Trigonal HfZr3Sb2As2 from first principles

The starting structure is a calculated one from the Open Quantum Materials Database.

r2SCAN: meta-GGA DFT (our DFT code), gave the structure
HSE06: hybrid DFT (our DFT code), relaxed for itself
PBEsol: plane-wave DFT (our DFT code), relaxed for itself

Computing times, on virtual CPUs of a shared AMD EPYC server
Method | k-points | One run
r2SCAN (our DFT code) | 10×10×3 | 94 s on 1 CPU
r2SCAN (VASP) | 10×10×3 | not given
PBEsol (our DFT code) | 10×10×3 | 52 s on 1 CPU
r2SCAN+SOC (our DFT code) | 10×10×3 | 87 s on 2 CPUs
r2SCAN-L (VASP) | 10×10×3 | not given
HSE06 (our DFT code) | 8×8×3 | 63 s on 6 CPUs
HSEsol (our DFT code) | 8×8×3 | 70 s on 6 CPUs
One run is the wall time to compute the 8-atom cell from scratch, at fixed geometry with those k-points, plus any analysis of its bands, orbitals and charges, which differs between methods.

HSE06 tends to make a metal's bands too wide and its moments too large, so a GGA is often nearer to measurement. The density of states is a broadened average over interpolated bands, and can be 20% or more from the value at the Fermi level itself.

data_HfZr3Sb2As2
_symmetry_space_group_name_H-M 'P3m1'
_symmetry_Int_Tables_number 156
_cell_length_a 3.927
_cell_length_b 3.927
_cell_length_c 13.311
_cell_angle_alpha 90
_cell_angle_beta 90
_cell_angle_gamma 120
loop_
_atom_site_label
_atom_site_fract_x
_atom_site_fract_y
_atom_site_fract_z
As1 0.6667 0.3333 0.3917
As2 0.6667 0.3333 0.8955
Zr1 0 0 0.2838
Zr2 0.3333 0.6667 0.4996
Zr3 0.3333 0.6667 0.786
Sb1 0 0 0.6431
Sb2 0.3333 0.6667 0.1402
Hf1 0 0 0.0003

Property | r2SCAN | HSE06 | PBEsol
Formation energy (eV/atom) | −1.094 | −1.108 | −1.004
Volume per atom (Å³) | 22.22 | 21.92 | 21.53
Bulk modulus (GPa) | 115 | 118 | 118
Density of states at E_F (states/eV per atom) | 0.25 | 0.23 | 0.24
Shear modulus (GPa) | 65 | 65 | 64

It has no band gap in r2SCAN, and the states at the Fermi level are mainly Zr d and Hf d. It has none in HSE06 or HSEsol either. With 14×14×4 k-points in place of 10×10×3, r2SCAN gives a density of states at E_F of 0.28 states/eV per atom. The machine-learned potential SevenNet-0 disagrees on the shear modulus, giving 26 GPa.

At 0 K, PBEsol finds no imaginary vibration at the zone centre, though the machine-learned potential SevenNet-0 finds it unstable, with imaginary vibration in a supercell of 32 atoms (down to 25i cm⁻¹).